Relaxed structures: Hf2ZrTiN4

One point defect at a time was put into Hf2ZrTiN4: Ti vacancy; Zr vacancy; Ti-on-Zr antisite. The perfect cell has 32 atoms. Its lattice was held, and the atoms relaxed.

A neutral Ti vacancy in Hf2ZrTiN4 (C2/m), 32-atom cell, relaxed in r2SCAN:
{"group": "P-1", "cell": {"a": 7.086, "b": 7.091, "c": 8.381, "alpha": 90.14, "beta": 114.86, "gamma": 107.36}, "sites": [["Hf", "2i", 0.1251, 0.9373, 0.193], ["Hf", "2i", 0.1257, 0.4203, 0.6858], ["Hf", "2i", 0.3619, 0.8205, 0.5613], ["Hf", "2i", 0.3796, 0.3199, 0.0693], ["N", "2i", 0.0639, 0.7043, 0.5957], ["N", "2i", 0.0644, 0.2207, 0.0886], ["N", "2i", 0.1875, 0.659, 0.278], ["N", "2i", 0.198, 0.162, 0.7929], ["N", "2i", 0.3109, 0.5898, 0.9705], ["N", "2i", 0.3275, 0.0978, 0.4704], ["N", "2i", 0.4348, 0.53, 0.6569], ["N", "2i", 0.4353, 0.0317, 0.1603], ["Ti", "1c", 0, 0.5, 0], ["Ti", "2i", 0.4917, 0.2417, 0.7452], ["Zr", "2i", 0.248, 0.3722, 0.3786], ["Zr", "2i", 0.2483, 0.8762, 0.8726]]}

A neutral Ti vacancy in Hf2ZrTiN4 (C2/m), 32-atom cell, relaxed in PBEsol (doubtful: it relaxed to a cell whose proportions differ from the given one's by over 8%):
{"group": "P-1", "cell": {"a": 7.039, "b": 7.043, "c": 8.323, "alpha": 90.13, "beta": 114.85, "gamma": 107.35}, "sites": [["Hf", "2i", 0.1249, 0.938, 0.1933], ["Hf", "2i", 0.1252, 0.4213, 0.6864], ["Hf", "2i", 0.3626, 0.8186, 0.561], ["Hf", "2i", 0.3802, 0.3187, 0.0689], ["N", "2i", 0.0634, 0.7059, 0.5956], ["N", "2i", 0.0638, 0.2219, 0.0885], ["N", "2i", 0.1881, 0.6583, 0.2769], ["N", "2i", 0.1983, 0.1609, 0.791], ["N", "2i", 0.3103, 0.5903, 0.9717], ["N", "2i", 0.3262, 0.098, 0.472], ["N", "2i", 0.4353, 0.5284, 0.6569], ["N", "2i", 0.4358, 0.0297, 0.1604], ["Ti", "1c", 0, 0.5, 0], ["Ti", "2i", 0.4931, 0.2425, 0.7454], ["Zr", "2i", 0.2478, 0.3725, 0.3781], ["Zr", "2i", 0.2483, 0.876, 0.8725]]}

A neutral Ti vacancy in Hf2ZrTiN4 (C2/m), 32-atom cell, relaxed in r2SCAN+D3(BJ):
{"group": "P-1", "cell": {"a": 7.061, "b": 7.067, "c": 8.35, "alpha": 90.15, "beta": 114.85, "gamma": 107.35}, "sites": [["Hf", "2i", 0.1248, 0.9375, 0.1932], ["Hf", "2i", 0.1256, 0.4205, 0.686], ["Hf", "2i", 0.362, 0.8201, 0.5613], ["Hf", "2i", 0.3798, 0.3197, 0.0693], ["N", "2i", 0.0637, 0.7049, 0.5955], ["N", "2i", 0.0643, 0.2209, 0.0884], ["N", "2i", 0.1878, 0.6588, 0.2777], ["N", "2i", 0.1979, 0.1616, 0.7921], ["N", "2i", 0.3108, 0.5899, 0.9709], ["N", "2i", 0.3269, 0.0978, 0.4708], ["N", "2i", 0.435, 0.5299, 0.6569], ["N", "2i", 0.4352, 0.0313, 0.1603], ["Ti", "1c", 0, 0.5, 0], ["Ti", "2i", 0.4913, 0.2416, 0.7452], ["Zr", "2i", 0.2478, 0.3721, 0.3785], ["Zr", "2i", 0.2483, 0.8762, 0.8726]]}

A neutral Zr vacancy in Hf2ZrTiN4 (C2/m), 32-atom cell, relaxed in r2SCAN:
{"group": "P-1", "cell": {"a": 7.086, "b": 7.091, "c": 8.381, "alpha": 90.14, "beta": 114.86, "gamma": 107.36}, "sites": [["Hf", "2i", 0.1219, 0.4198, 0.1823], ["Hf", "2i", 0.1222, 0.9479, 0.6959], ["Hf", "2i", 0.3568, 0.8116, 0.0616], ["Hf", "2i", 0.3852, 0.3129, 0.5742], ["N", "2i", 0.0601, 0.7083, 0.1014], ["N", "2i", 0.0642, 0.2189, 0.5959], ["N", "2i", 0.1879, 0.6566, 0.7839], ["N", "2i", 0.1931, 0.1556, 0.295], ["N", "2i", 0.3131, 0.5932, 0.4643], ["N", "2i", 0.3235, 0.0986, 0.9637], ["N", "2i", 0.436, 0.5333, 0.1496], ["N", "2i", 0.4361, 0.0333, 0.6528], ["Ti", "2i", 0.2371, 0.3653, 0.882], ["Ti", "2i", 0.238, 0.8754, 0.3618], ["Zr", "1g", 0, 0.5, 0.5], ["Zr", "2i", 0.4874, 0.2403, 0.2422]]}

A neutral Zr vacancy in Hf2ZrTiN4 (C2/m), 32-atom cell, relaxed in PBEsol (doubtful: it relaxed to a cell whose proportions differ from the given one's by over 8%):
{"group": "P-1", "cell": {"a": 7.039, "b": 7.043, "c": 8.323, "alpha": 90.13, "beta": 114.85, "gamma": 107.35}, "sites": [["Hf", "2i", 0.1225, 0.4212, 0.183], ["Hf", "2i", 0.1229, 0.946, 0.6949], ["Hf", "2i", 0.3579, 0.8125, 0.0625], ["Hf", "2i", 0.3838, 0.3135, 0.5733], ["N", "2i", 0.059, 0.7099, 0.1019], ["N", "2i", 0.0631, 0.2189, 0.5973], ["N", "2i", 0.1883, 0.6555, 0.7848], ["N", "2i", 0.1926, 0.1537, 0.2936], ["N", "2i", 0.3127, 0.5945, 0.464], ["N", "2i", 0.3223, 0.0999, 0.9638], ["N", "2i", 0.436, 0.5326, 0.1478], ["N", "2i", 0.4372, 0.0327, 0.6517], ["Ti", "2i", 0.2391, 0.3676, 0.881], ["Ti", "2i", 0.2412, 0.8765, 0.3655], ["Zr", "1g", 0, 0.5, 0.5], ["Zr", "2i", 0.4898, 0.2423, 0.2435]]}

A neutral Zr vacancy in Hf2ZrTiN4 (C2/m), 32-atom cell, relaxed in r2SCAN+D3(BJ):
{"group": "P-1", "cell": {"a": 7.061, "b": 7.067, "c": 8.35, "alpha": 90.15, "beta": 114.85, "gamma": 107.35}, "sites": [["Hf", "2i", 0.122, 0.4198, 0.1822], ["Hf", "2i", 0.1223, 0.9475, 0.6956], ["Hf", "2i", 0.3569, 0.812, 0.0618], ["Hf", "2i", 0.385, 0.3131, 0.5741], ["N", "2i", 0.0598, 0.709, 0.1014], ["N", "2i", 0.064, 0.2189, 0.596], ["N", "2i", 0.188, 0.6562, 0.784], ["N", "2i", 0.1927, 0.1551, 0.2944], ["N", "2i", 0.3129, 0.5935, 0.4642], ["N", "2i", 0.323, 0.0986, 0.9637], ["N", "2i", 0.436, 0.0331, 0.6523], ["N", "2i", 0.4364, 0.5334, 0.1492], ["Ti", "2i", 0.2374, 0.3653, 0.8819], ["Ti", "2i", 0.2386, 0.8757, 0.3623], ["Zr", "1g", 0, 0.5, 0.5], ["Zr", "2i", 0.4877, 0.2407, 0.2423]]}

A neutral Ti-on-Zr antisite in Hf2ZrTiN4 (C2/m), 32-atom cell, relaxed in r2SCAN:
{"group": "P-1", "cell": {"a": 7.086, "b": 7.091, "c": 8.381, "alpha": 90.14, "beta": 114.86, "gamma": 107.36}, "sites": [["Hf", "2i", 0.1228, 0.943, 0.6896], ["Hf", "2i", 0.123, 0.4382, 0.1847], ["Hf", "2i", 0.3721, 0.8096, 0.0632], ["Hf", "2i", 0.3767, 0.3081, 0.5639], ["N", "2i", 0.0615, 0.7221, 0.0955], ["N", "2i", 0.0622, 0.2165, 0.5963], ["N", "2i", 0.1826, 0.1537, 0.2797], ["N", "2i", 0.1866, 0.6564, 0.7859], ["N", "2i", 0.3092, 0.0926, 0.9651], ["N", "2i", 0.3139, 0.594, 0.4639], ["N", "2i", 0.4368, 0.0328, 0.6529], ["N", "2i", 0.4392, 0.5349, 0.1535], ["Ti", "1a", 0, 0, 0], ["Ti", "2i", 0.2456, 0.3713, 0.8765], ["Ti", "2i", 0.2464, 0.8753, 0.371], ["Zr", "1g", 0, 0.5, 0.5], ["Zr", "2i", 0.4962, 0.248, 0.2478]]}

A neutral Ti-on-Zr antisite in Hf2ZrTiN4 (C2/m), 32-atom cell, relaxed in PBEsol (doubtful: it relaxed to a cell whose proportions differ from the given one's by over 8%):
{"group": "P-1", "cell": {"a": 7.039, "b": 7.043, "c": 8.323, "alpha": 90.13, "beta": 114.85, "gamma": 107.35}, "sites": [["Hf", "2i", 0.1235, 0.9415, 0.6888], ["Hf", "2i", 0.1235, 0.4379, 0.1845], ["Hf", "2i", 0.3729, 0.8109, 0.0635], ["Hf", "2i", 0.3756, 0.309, 0.5635], ["N", "2i", 0.0611, 0.7235, 0.0965], ["N", "2i", 0.0614, 0.217, 0.5979], ["N", "2i", 0.1824, 0.1517, 0.2787], ["N", "2i", 0.1869, 0.6544, 0.7861], ["N", "2i", 0.3074, 0.094, 0.9652], ["N", "2i", 0.3133, 0.5958, 0.4637], ["N", "2i", 0.4377, 0.0322, 0.6515], ["N", "2i", 0.4396, 0.5343, 0.1521], ["Ti", "1a", 0, 0, 0], ["Ti", "2i", 0.2465, 0.3715, 0.8762], ["Ti", "2i", 0.2469, 0.8755, 0.3714], ["Zr", "1g", 0, 0.5, 0.5], ["Zr", "2i", 0.497, 0.2486, 0.2482]]}
